Relaxed structures from a DFT study of interstitial As in Pb2ZrTiO6 (R3m)

They can include metastable forms and reference structures, such as a clean host or a free molecule. Learned potentials proposed many of the starting structures, and made any amorphous part.

A periodic cell (AsO78Pb26Ti13Zr13, charge +3), relaxed in r2SCAN:
131
Lattice="11.4679 -3.3105 4.7477 8.6009 1.6552 -9.4954 2.867 8.2762 9.4954" pbc="T T T"
O 9.977 2.458 -7.621
Ti 8.638 1.63 -6.269
O 8.491 3.337 -5.356
O 7.183 0.841 -5.315
O 12.937 0.842 -5.299
O 10.066 0.933 -5.277
Pb 11.598 3.266 -4.826
Zr 11.543 0.007 -3.851
Zr 17.234 -0.022 -3.88
Zr 8.705 4.906 -3.908
O 12.972 -1.025 -2.914
O 15.693 -0.869 -2.884
O 18.742 -0.931 -2.901
O 17.274 1.725 -2.86
O 5.645 1.821 -2.949
O 10.126 4.004 -2.876
O 7.083 4.093 -2.902
O 12.819 4.124 -2.898
O 11.533 1.742 -2.848
Pb 14.502 1.738 -2.624
Pb 8.806 1.571 -2.489
Pb 11.608 6.646 -2.469
Ti 14.37 -1.728 -1.565
Ti 5.902 3.208 -1.496
Ti 17.208 3.331 -1.512
Ti 11.478 3.356 -1.526
O 14.303 -0.081 -0.602
O 2.838 -0.006 -0.567
O 7.237 2.31 -0.631
O 4.395 2.375 -0.588
O 10.093 2.44 -0.565
O 15.791 2.409 -0.601
O 12.941 2.579 -0.589
O 11.424 4.987 -0.603
O 12.971 7.372 -0.567
O 8.692 -0.042 -0.512
O 18.618 2.517 -0.506
O 17.139 4.919 -0.499
O 10.098 7.505 -0.545
O 5.924 4.759 -0.411
Pb 11.373 -0.079 -0.082
Pb 17.395 0.007 -0.144
Pb 5.827 0.068 -0.069
Pb 8.629 5.02 -0.071
Pb 14.423 5.104 -0.128
Zr 14.196 1.542 0.579
Zr 2.932 1.628 0.859
Zr 8.667 1.679 0.885
Zr 11.506 6.619 0.875
O 12.796 0.792 1.816
O 8.554 3.446 1.831
Pb 17.827 3.628 1.784
O 12.976 5.58 1.811
O 18.721 5.708 1.831
O 11.503 -1.569 1.873
O 4.387 0.732 1.891
O 10.112 0.737 1.924
O 7.085 0.831 1.865
O 2.882 3.409 1.878
O 20.094 3.384 1.859
O 7.273 5.806 1.895
O 9.973 5.753 1.878
O 15.66 5.789 1.869
O 11.578 8.351 1.915
O 15.748 0.913 2.004
O 14.439 3.246 1.973
Pb 8.667 -1.613 2.287
Pb 14.437 -1.65 2.305
Pb 5.839 3.322 2.253
Pb 11.537 3.395 2.293
Pb 8.585 8.23 2.28
Pb 14.372 8.428 2.295
As 15.669 2.42 2.978
Ti 5.793 0.007 3.242
Ti 11.488 -0.001 3.201
Ti 8.622 4.984 3.228
Ti 20.184 5.003 3.261
Ti 14.312 5.134 3.271
O 10.037 4.106 4.142
O 18.678 4.129 4.11
O 20.072 6.639 4.148
O 14.181 6.74 4.13
O 10.103 -0.863 4.175
O 12.986 -0.751 4.174
O 7.236 -0.75 4.196
O 11.547 1.64 4.21
O 5.72 1.659 4.181
O 7.188 4.131 4.162
O 4.327 4.156 4.187
O 12.887 4.186 4.167
O 8.617 6.604 4.212
O 15.708 4.399 4.321
Pb 11.513 -3.28 4.708
Pb 8.636 1.649 4.695
Pb 17.258 6.535 4.653
Pb 5.841 6.64 4.659
Pb 11.503 6.686 4.713
Pb 13.936 1.475 4.879
Zr 5.773 3.333 5.602
Zr 17.226 3.27 5.562
Zr 11.417 3.381 5.609
Zr 8.635 8.308 5.612
O 7.215 2.323 6.613
O 12.921 2.427 6.646
O 9.918 2.479 6.632
O 15.669 2.509 6.639
O 5.78 5.05 6.642
O 17.305 5.023 6.587
O 11.446 5.1 6.623
O 4.395 7.34 6.642
O 7.101 7.413 6.63
O 12.805 7.467 6.63
O 10.101 7.429 6.676
Pb 14.479 4.882 6.963
Pb 8.663 5.092 7.034
Pb 11.446 -0.003 7.057
Ti 14.401 1.645 8.024
Ti 5.762 6.642 7.972
Ti 11.51 6.618 8.006
O 12.929 0.791 8.918
O 15.809 5.681 8.886
O 18.644 5.727 8.886
O 7.188 5.787 8.926
O 10.045 5.784 8.92
O 12.905 5.762 8.946
O 14.265 3.279 8.955
Pb 11.706 3.409 9.32
Zr 14.411 4.962 10.36
Zr 8.599 5.052 10.356
O 12.84 4.087 11.352
O 8.675 6.729 11.414

A periodic cell (AsO36Pb12Ti6Zr6, charge +3), relaxed in r2SCAN:
61
Lattice="5.7339 -6.621 -4.7477 -2.867 8.2762 -4.7477 5.7339 6.621 4.7477" pbc="T T T"
O 4.235 2.375 -7.61
Ti 2.784 1.619 -6.341
O 7.154 5.645 -5.432
O 1.393 5.725 -5.35
O 5.583 -1.658 -5.33
O 4.147 0.765 -5.278
O 2.73 3.286 -5.308
O 4.28 5.759 -5.289
Pb 3.088 -1.618 -4.963
Pb 0.133 3.39 -4.904
Pb 5.072 2.958 -4.547
Zr 5.845 -0.073 -3.926
Zr 8.632 4.985 -3.93
Zr 2.837 5.071 -3.899
O 4.172 -0.88 -2.912
O 1.235 4.166 -2.884
O 8.425 6.705 -2.911
O 2.612 6.793 -2.882
O 7.272 9.085 -2.903
O 7.191 -1.017 -2.82
O 7.038 4.056 -2.804
O 4.267 8.941 -2.837
O 1.507 9.297 -2.82
O 5.621 1.589 -2.667
Pb 2.956 1.388 -2.598
Pb 8.753 1.836 -2.58
O 4.245 4.287 -2.646
Pb 5.819 6.571 -2.607
Pb 5.843 -3.329 -2.457
Pb 0.042 6.703 -2.481
Ti 8.572 -1.525 -1.614
Ti 0.011 3.336 -1.589
Ti 2.954 8.198 -1.599
Ti 2.914 -1.702 -1.535
Ti 5.789 3.312 -1.523
As 1.112 10.565 -1.485
O 2.753 9.972 -0.659
O 2.934 -0.008 -0.595
O 4.202 2.533 -0.569
O 9.931 2.508 -0.616
O 4.176 7.335 -0.554
O 1.317 7.505 -0.584
O 7.045 7.469 -0.635
O 8.595 -0.057 -0.511
O 1.303 2.464 -0.542
O 4.319 12.463 -0.522
O 7.018 2.416 -0.417
O 5.669 4.877 -0.404
Pb 3.146 4.863 -0.333
Pb 5.806 0.187 -0.227
Zr 2.753 1.628 0.64
Zr 8.645 1.638 0.83
Zr 5.723 6.691 0.82
Pb 6.153 3.65 1.816
O 8.503 3.402 1.878
O 4.196 5.761 1.907
O 7.183 5.793 1.929
O 5.621 8.398 1.867
O 4.255 10.64 1.876
O 2.963 3.283 1.959
Pb 5.734 6.618 4.593

A periodic cell (AsO36Pb12Ti6Zr6, charge +3), relaxed in r2SCAN:
61
Lattice="5.7339 -6.621 -4.7477 -2.867 8.2762 -4.7477 5.7339 6.621 4.7477" pbc="T T T"
O 4.277 2.37 -7.61
O 3.042 0.038 -7.451
Ti 2.801 1.651 -6.257
Ti 5.728 6.675 -5.862
O 5.69 -1.664 -5.354
O 2.931 3.311 -5.385
O 1.377 5.741 -5.305
O 4.216 5.855 -5.332
O 4.347 0.909 -5.202
O 7.07 5.993 -4.874
Pb 5.708 3.182 -4.813
Zr 2.868 4.917 -4.103
Zr 5.692 -0.017 -3.932
Zr 8.567 4.955 -3.809
O 7.538 -1.095 -3.034
O 1.384 3.971 -2.962
O 4.358 4.036 -2.87
O 3.017 6.724 -2.941
O 1.496 8.992 -2.852
O 4.359 -0.992 -2.783
O 5.889 1.645 -2.78
O 7.135 4.001 -2.777
O 7.258 8.966 -2.845
O 4.186 9.177 -2.764
Pb 5.586 -3.237 -2.626
Pb -0.295 6.834 -2.608
Pb 2.773 1.792 -2.498
Pb 8.38 1.774 -2.511
Pb 5.547 6.588 -2.424
Ti 2.866 -1.608 -1.512
Ti -0.108 3.232 -1.502
Ti 5.704 3.334 -1.46
Ti 2.845 8.395 -1.504
Pb 2.264 5.308 -1.224
O 2.859 -0.009 -0.51
O 8.392 0.082 -0.494
O 4.369 2.429 -0.495
O 1.488 2.582 -0.495
O 7.196 2.595 -0.464
O 5.737 4.992 -0.539
O 1.452 7.502 -0.526
O 4.279 7.485 -0.489
O 2.8 9.998 -0.541
O 4.309 12.417 -0.497
O 10.098 2.454 -0.417
O 7.215 7.471 -0.447
Pb 5.663 0.06 -0.079
Pb 8.5 4.942 -0.106
Pb 5.663 10.022 -0.079
Zr 2.877 1.633 0.824
Zr 5.779 6.696 0.849
Zr 8.61 1.644 0.902
As 3.316 4.677 1.096
O 8.591 3.387 1.947
O 7.295 5.719 1.876
O 4.361 10.575 1.902
O 5.815 8.284 2.043
O 3.069 3.307 2.219
O 4.345 5.665 2.176
Pb 6.045 3.254 2.266
Pb 5.758 6.629 4.673

A periodic cell (AsO78Pb26Ti13Zr13, charge +5), relaxed in r2SCAN:
131
Lattice="11.4679 -3.3105 4.7477 8.6009 1.6552 -9.4954 2.867 8.2762 9.4954" pbc="T T T"
O 9.914 2.497 -7.638
Ti 8.705 1.519 -6.323
O 8.38 3.382 -5.39
O 7.234 0.766 -5.326
O 12.939 0.829 -5.305
O 10.042 0.909 -5.264
Pb 11.628 3.321 -4.808
Zr 17.101 -0.065 -4.137
Zr 11.504 0.038 -3.874
Zr 8.671 4.972 -3.826
O 15.679 -0.854 -2.925
O 5.725 1.767 -2.89
O 11.542 1.77 -2.869
O 10.11 4.019 -2.861
O 12.837 4.118 -2.864
O 12.996 -0.888 -2.836
O 7.08 4.177 -2.795
O 17.358 1.547 -2.664
O 18.601 -0.65 -2.644
Pb 8.707 1.69 -2.464
Pb 11.587 6.69 -2.461
Pb 14.344 1.672 -2.445
Ti 14.285 -1.684 -1.605
As 18.363 0.677 -1.469
Ti 5.815 3.342 -1.482
Ti 11.501 3.348 -1.506
Ti 17.117 3.458 -1.541
O 18.607 2.266 -0.658
O 2.799 0.013 -0.561
O 10.072 2.446 -0.578
O 4.309 2.493 -0.563
O 12.909 2.452 -0.574
O 15.774 2.519 -0.552
O 10.039 7.338 -0.621
O 12.916 7.465 -0.568
O 8.577 0.007 -0.541
O 14.438 0.003 -0.534
O 7.168 2.486 -0.546
O 17.246 4.937 -0.492
O 11.486 4.952 -0.527
Pb 0.221 0.066 -0.193
Pb 5.873 0.027 -0.059
Pb 8.696 5.069 -0.07
Pb 11.517 0.066 -0.047
Pb 14.379 5.119 -0.013
Pb 16.599 -0.29 0.139
Zr 2.962 1.624 0.874
Zr 8.643 1.726 0.862
Zr 14.287 1.801 0.881
Zr 11.494 6.661 0.853
O 20 3.422 1.814
O 11.369 8.48 1.813
O 11.5 -1.571 1.919
O 10.076 0.689 1.868
O 15.782 0.742 1.871
O 4.412 0.784 1.912
O 7.11 0.796 1.874
O 12.789 0.833 1.879
O 2.871 3.423 1.869
O 8.663 3.404 1.94
O 14.348 3.468 1.945
O 7.259 5.692 1.886
O 9.972 5.783 1.906
O 12.967 5.778 1.899
O 15.673 5.86 1.908
O 18.748 5.754 1.955
Pb 8.823 -1.458 2.122
Pb 14.599 8.216 2.245
Pb 17.358 3.278 2.263
Pb 5.837 3.353 2.296
Pb 11.523 3.479 2.304
Pb 8.633 8.318 2.292
Pb 14.319 -1.629 2.354
Ti 5.764 0.055 3.233
Ti 11.509 0.057 3.249
Ti 8.619 5.007 3.23
Ti 20.12 4.959 3.227
Ti 14.38 4.994 3.277
O 7.193 -0.756 4.18
O 10.059 -0.835 4.165
O 12.906 -0.783 4.217
O 5.684 1.679 4.188
O 11.412 1.673 4.211
O 17.103 1.669 4.195
O 7.222 4.089 4.197
O 18.681 4.069 4.177
O 4.361 4.179 4.211
O 10.032 4.157 4.215
O 12.898 4.203 4.203
O 8.529 6.648 4.177
O 14.342 6.667 4.204
O 15.791 4.223 4.25
O 20.184 6.517 4.282
Pb 14.533 1.688 4.633
Pb 8.759 1.854 4.556
Pb 17.145 6.579 4.642
Pb 5.795 6.631 4.726
Pb 11.594 6.62 4.699
Zr 5.785 3.321 5.633
Zr 17.251 3.317 5.628
Zr 11.484 3.369 5.63
Zr 8.692 8.229 5.605
O 7.272 2.302 6.612
O 9.942 2.444 6.625
O 12.991 2.416 6.616
O 15.701 2.451 6.636
O 4.407 7.371 6.635
O 12.817 7.464 6.643
Pb 12.015 0.281 6.695
O 5.774 5.057 6.652
O 11.541 5.08 6.669
O 17.285 5.058 6.675
O 10.108 7.328 6.66
O 7.133 7.39 6.65
Pb 14.323 4.951 7.041
Pb 8.72 5.125 7.055
Ti 14.434 1.69 8.037
Ti 5.819 6.617 7.981
Ti 11.534 6.659 8.01
O 12.941 0.829 8.916
O 14.331 3.335 8.921
O 15.808 5.784 8.922
O 7.182 5.784 8.956
O 10.061 5.807 8.955
O 12.925 5.82 8.973
O 18.714 5.935 8.967
Pb 11.594 3.368 9.444
Zr 8.705 4.988 10.41
Zr 14.398 4.985 10.374
O 12.867 4.048 11.365
O 8.56 6.743 11.389

A periodic cell (AsO36Pb12Ti6Zr6, charge +5), relaxed in r2SCAN:
61
Lattice="5.7339 -6.621 -4.7477 -2.867 8.2762 -4.7477 5.7339 6.621 4.7477" pbc="T T T"
O 4.099 2.59 -7.676
Ti 2.857 1.547 -6.236
O 5.652 -1.637 -5.324
O 2.641 3.337 -5.307
O 4.193 5.828 -5.318
O 4.158 0.877 -5.159
O 7.135 5.808 -5.236
O 1.384 5.9 -5.169
O 4.484 -4.198 -5.023
Pb 3.005 -1.783 -4.863
Pb 5.875 3.182 -4.887
Pb 2.78 8.09 -4.802
Zr 5.806 -0.053 -3.96
As 5.752 -4.762 -3.874
Zr 2.919 4.859 -3.844
Zr 8.61 4.894 -3.815
O 7.363 9.185 -3.014
O 7.301 -0.883 -2.855
O 6.975 4.143 -2.857
O 4.323 -0.934 -2.773
O 5.68 1.716 -2.813
O 4.326 4.048 -2.769
O 1.294 4.129 -2.798
O 2.755 6.663 -2.778
O 1.532 9.056 -2.81
O 8.464 6.675 -2.745
O 4.258 9.006 -2.67
Pb 8.696 1.405 -2.634
Pb 3.159 1.532 -2.603
Pb 5.862 6.408 -2.586
Pb 0.216 6.547 -2.531
Pb 2.755 11.381 -2.46
Pb 5.406 -2.843 -2.178
Ti -0.019 3.358 -1.738
Ti 8.507 -1.76 -1.612
Ti 2.688 -1.63 -1.5
Ti 5.798 3.265 -1.547
Ti 2.914 8.21 -1.448
O 2.958 0.012 -0.558
O 5.661 4.982 -0.557
O 1.326 7.531 -0.551
O 7.001 7.601 -0.626
O 8.638 -0.023 -0.537
O 4.272 2.543 -0.545
O 7.22 2.579 -0.513
O 2.739 9.916 -0.49
O 4.226 12.464 -0.471
O 1.235 2.439 -0.284
O 4.117 7.384 -0.328
Pb 5.906 9.829 -0.309
Pb 3.114 4.893 -0.212
Zr 3.033 1.623 0.806
Zr 8.389 1.591 0.828
Zr 5.795 6.613 0.811
O 3.017 3.385 1.931
O 7.302 5.774 1.917
O 5.685 8.357 1.95
O 8.694 3.347 2.004
O 4.319 5.776 2.017
O 4.198 10.598 2.126
Pb 5.428 6.103 4.126

A periodic cell (AsO36Pb12Ti6Zr6, atomic moments summing to 0.7 μB), relaxed in r2SCAN:
61
Lattice="5.7339 -6.621 -4.7477 -2.867 8.2762 -4.7477 5.7339 6.621 4.7477" pbc="T T T"
O 4.343 2.273 -7.467
Ti 2.968 1.561 -6.289
O 5.874 -1.625 -5.376
O 2.908 3.349 -5.316
O 4.262 5.899 -5.294
Pb 0.517 3.408 -5.169
O 1.443 5.826 -5.225
O 4.182 0.771 -5.094
O 7.053 5.963 -4.974
Pb 5.941 3.257 -4.93
Zr 5.715 -0.035 -3.942
Zr 2.998 4.917 -3.873
Zr 8.675 4.903 -3.925
O 1.605 9.124 -3
O 1.789 -0.841 -2.93
O 7.402 -0.836 -2.912
O 7.19 3.94 -2.879
O 1.456 3.97 -2.891
O 2.633 6.681 -2.886
O 7.273 8.997 -2.786
O 4.479 -1.027 -2.726
O 5.782 1.655 -2.694
O 4.472 4.223 -2.705
O 4.316 8.958 -2.666
Pb 2.758 1.54 -2.612
Pb 0.121 6.43 -2.568
Pb 5.968 6.54 -2.556
O 8.531 6.529 -2.597
Pb 5.684 -3.248 -2.534
O 0.39 1.459 -2.348
Pb 8.183 1.501 -2.282
Ti 2.772 8.268 -1.72
Ti 2.841 -1.706 -1.542
Ti 8.641 -1.73 -1.476
Ti -0.014 3.172 -1.54
Ti 5.696 3.314 -1.487
O 2.45 10.261 -0.802
O 4.206 6.899 -0.661
O 3.003 0.056 -0.597
O 6.104 4.959 -0.551
O 1.293 7.606 -0.616
O 8.687 0.022 -0.503
O 4.31 12.546 -0.487
O 7.19 2.507 -0.385
O 10.127 2.512 -0.415
O 4.36 2.657 -0.401
O 7.129 7.65 -0.398
Pb 5.489 -0.176 -0.309
O 1.498 2.662 -0.329
Pb 2.71 4.809 -0.192
Pb 8.572 4.795 -0.224
As 4.109 8.431 0.34
Zr 2.774 1.594 0.85
Zr 8.587 1.574 0.943
Zr 5.827 6.509 0.873
O 4.431 10.543 1.877
Pb 5.553 3.192 2.02
O 8.711 3.333 2.01
O 3.019 3.314 2.085
O 4.493 5.636 2.129
Pb 5.532 6.549 4.378

A periodic cell (AsO36Pb12Ti6Zr6, charge +2, atomic moments summing to 0.8 μB), relaxed in r2SCAN:
61
Lattice="5.7339 -6.621 -4.7477 -2.867 8.2762 -4.7477 5.7339 6.621 4.7477" pbc="T T T"
O 3.028 0.083 -7.571
O 4.299 2.43 -7.523
Ti 2.864 1.681 -6.286
O 5.732 -1.632 -5.299
O 4.365 0.921 -5.259
O 2.932 3.333 -5.34
O 1.48 5.794 -5.331
O 4.391 5.807 -5.208
O 7.235 5.938 -5.211
Pb 5.594 3.201 -4.942
Zr 2.869 4.994 -3.992
Zr 5.694 -0.03 -3.865
Zr 8.535 4.932 -3.866
O 1.436 4.048 -2.854
O 4.337 3.994 -2.87
O 7.317 9.024 -2.874
O 4.248 -0.92 -2.826
O 7.29 -0.814 -2.801
O 5.844 1.739 -2.843
O 7.091 4.119 -2.785
O 2.974 6.67 -2.78
O 4.287 9.038 -2.842
O 1.569 9.062 -2.843
Pb 8.505 1.378 -2.729
Pb 5.543 -3.322 -2.587
Pb -0.303 6.616 -2.594
Pb 2.902 1.906 -2.492
Pb 5.577 6.624 -2.474
Pb 3.392 11.354 -2.369
Ti 5.848 3.264 -1.601
Ti 2.9 -1.576 -1.504
Ti -0.079 3.255 -1.517
Ti 2.847 8.298 -1.526
Ti 8.548 -1.678 -1.448
Pb 2.372 5.199 -0.821
O 8.71 0.031 -0.607
O 4.38 2.376 -0.56
O 5.752 4.995 -0.571
O 2.924 -0.028 -0.48
O 7.169 2.51 -0.483
O 1.492 2.564 -0.545
O 4.357 7.492 -0.529
O 7.255 7.46 -0.523
O 2.952 9.902 -0.466
O 4.416 12.423 -0.451
O 10.099 2.548 -0.449
O 1.531 7.485 -0.441
Pb 5.652 0.141 -0.09
Pb 8.562 4.89 -0.079
Pb 5.689 9.999 -0.036
Zr 2.796 1.596 0.839
Zr 8.667 1.577 0.789
Zr 5.879 6.74 0.818
As 4.274 4.212 0.862
O 8.696 3.352 1.9
O 7.261 5.678 1.914
O 4.3 5.772 1.899
O 5.726 8.38 1.949
O 4.442 10.774 1.911
O 2.958 3.375 2.021
Pb 5.631 6.422 4.557

A periodic cell (AsO78Pb26Ti13Zr13, charge +2, atomic moments summing to 0.7 μB), relaxed in r2SCAN:
131
Lattice="11.4679 -3.3105 4.7477 8.6009 1.6552 -9.4954 2.867 8.2762 9.4954" pbc="T T T"
O 9.892 2.448 -7.606
Ti 8.555 1.663 -6.241
O 7.142 0.827 -5.316
O 12.866 0.787 -5.333
O 15.705 0.764 -5.333
O 10.012 0.858 -5.325
O 8.555 3.328 -5.331
Pb 11.404 3.303 -4.808
Zr 11.412 -0.015 -3.87
Zr 17.14 -0.003 -3.894
Zr 8.531 4.964 -3.858
O 12.973 -0.853 -2.888
O 15.669 -0.921 -2.897
O 18.667 -0.9 -2.881
O 17.23 1.749 -2.894
O 5.757 1.753 -2.887
O 11.456 1.758 -2.908
O 7.023 4.076 -2.881
O 10.07 4.073 -2.885
O 12.775 4.09 -2.855
Pb 8.588 1.583 -2.506
Pb 14.233 1.655 -2.529
Pb 11.424 6.607 -2.459
Ti 5.754 3.272 -1.57
Ti 14.266 -1.679 -1.504
Ti 11.412 3.315 -1.528
Ti 17.156 3.336 -1.512
O 8.547 -0.02 -0.597
O 14.307 0.013 -0.625
O 4.299 2.364 -0.635
O 10.005 2.443 -0.602
O 7.142 2.495 -0.554
O 12.862 2.463 -0.614
O 15.759 2.459 -0.606
O 18.615 2.499 -0.586
O 11.407 4.938 -0.56
O 17.17 4.956 -0.555
O 12.881 7.366 -0.581
O 10.028 7.478 -0.572
O 2.773 -0.052 -0.533
Pb 5.658 0.032 -0.073
Pb 11.5 -0.041 -0.091
Pb 17.138 -0.029 -0.089
Pb 8.527 4.916 -0.068
Pb 14.26 5.048 -0.082
Zr 14.322 1.672 0.729
Zr 2.756 1.539 0.812
Zr 8.635 1.555 0.796
Zr 11.421 6.624 0.864
Zr 17.143 6.628 0.851
O 12.864 0.713 1.839
O 4.33 0.757 1.849
O 11.42 -1.566 1.896
O 15.782 0.739 1.851
O 7.069 0.778 1.866
O 10.148 0.776 1.85
O 8.638 3.351 1.855
O 14.382 3.367 1.883
O 20.009 3.41 1.901
O 7.236 5.715 1.855
O 9.944 5.693 1.877
O 12.96 5.732 1.86
O 15.636 5.753 1.867
O 18.686 5.787 1.886
O 11.46 8.373 1.869
O 2.824 3.394 1.973
Pb 14.28 -1.526 2.243
Pb 11.168 3.423 2.211
Pb 8.474 -1.767 2.267
Pb 17.076 3.315 2.271
Pb 14.228 8.296 2.284
Pb 8.558 8.414 2.305
Pb 6.198 3.025 2.366
Ti 5.663 -0.062 3.228
Ti 11.361 -0.073 3.214
Ti 14.31 5.031 3.22
Ti 20.05 4.953 3.217
Ti 8.565 5.055 3.26
Pb 13.802 1.913 3.855
O 17.225 1.671 4.139
O 9.996 -0.826 4.185
O 12.885 -0.797 4.153
O 5.702 1.591 4.222
O 11.425 1.654 4.165
O 12.903 4.141 4.177
O 7.194 4.162 4.236
O 10.025 4.186 4.169
O 15.755 4.161 4.167
O 18.626 4.178 4.206
O 14.295 6.638 4.169
O 20.095 6.628 4.154
O 8.58 6.654 4.171
O 4.224 4.219 4.277
Pb 8.589 1.653 4.744
Pb 5.603 6.541 4.677
Pb 11.377 6.627 4.699
Pb 22.795 6.563 4.674
Pb 17.134 6.689 4.683
Zr 5.664 3.294 5.611
Zr 11.437 3.301 5.632
Zr 17.264 3.424 5.57
Zr 8.523 8.269 5.632
As 15.593 0.905 5.682
O 7.218 2.422 6.623
O 9.913 2.444 6.614
O 5.749 5.037 6.63
O 11.503 5.082 6.597
O 4.311 7.322 6.621
O 7.038 7.385 6.647
O 10.062 7.366 6.605
O 12.752 7.45 6.623
O 15.698 2.437 6.675
O 12.955 2.523 6.708
O 17.167 5.056 6.673
Pb 11.322 -0.015 7.037
Pb 14.144 4.869 6.993
Pb 8.451 4.989 7.017
Ti 5.666 6.62 7.964
Ti 11.405 6.579 7.979
Ti 14.211 1.677 8.115
O 14.335 3.351 8.937
O 7.117 5.774 8.919
O 10.005 5.763 8.921
O 12.865 5.778 8.908
O 18.633 5.846 8.926
O 12.841 0.86 8.998
O 15.742 5.848 8.982
Pb 11.356 3.306 9.446
Zr 14.287 4.967 10.367
O 12.769 4.083 11.356
O 8.594 6.718 11.361

A periodic cell (AsO36Pb12Ti6Zr6, charge +2, atomic moments summing to 0.8 μB), relaxed in r2SCAN:
61
Lattice="5.7339 -6.621 -4.7477 -2.867 8.2762 -4.7477 5.7339 6.621 4.7477" pbc="T T T"
O 4.21 2.437 -7.552
Ti 2.801 1.667 -6.278
O 4.287 0.692 -5.398
O 1.388 5.713 -5.261
O 7.151 5.682 -5.302
O 4.312 5.86 -5.273
O 2.875 3.154 -5.149
O 5.634 -1.948 -5.018
Pb 2.883 -1.521 -4.878
Pb 5.77 3.158 -4.925
Zr 3.021 4.878 -4.102
Zr 5.747 -0.009 -3.962
Zr 8.544 4.901 -3.887
Pb -0.542 6.85 -3.025
O 5.543 1.691 -2.868
O 7.148 3.868 -2.886
O 8.543 6.677 -2.895
O 4.253 8.858 -2.905
Pb 5.916 -3.131 -2.809
O 4.252 -0.919 -2.848
O 7.248 -0.799 -2.795
O 4.42 4.147 -2.818
O 2.738 6.583 -2.763
O 7.221 9.022 -2.82
O 1.541 9.069 -2.799
O 1.471 4.19 -2.675
Pb 8.481 1.479 -2.556
Pb 5.67 6.683 -2.494
Pb 2.922 1.659 -2.449
As 1.522 5.72 -1.681
Ti 2.967 -1.664 -1.554
Ti 5.785 3.278 -1.58
Ti 8.655 -1.668 -1.483
Ti -0.097 3.173 -1.47
Ti 2.92 8.399 -1.497
O 7.097 2.265 -0.593
O 10.012 2.315 -0.562
O 7.205 7.342 -0.574
O 4.318 7.388 -0.577
O 3.134 9.992 -0.597
O 8.701 -0.083 -0.496
O 2.967 -0.027 -0.53
O 1.36 2.351 -0.519
O 4.291 2.476 -0.527
O 5.823 4.866 -0.514
O 4.325 12.454 -0.53
O 1.521 7.778 -0.312
Pb 5.717 0.082 -0.161
Pb 11.303 0.051 -0.172
Pb 5.675 10.093 -0.104
Pb 3.392 4.735 0.047
Zr 2.888 1.623 0.874
Zr 8.573 1.646 0.87
Zr 5.804 6.704 0.854
O 5.783 8.435 1.843
O 2.74 3.385 1.915
O 8.495 3.367 1.903
O 7.276 5.767 1.9
O 4.451 10.805 1.915
O 4.334 5.739 1.992
Pb 5.928 3.494 2.268
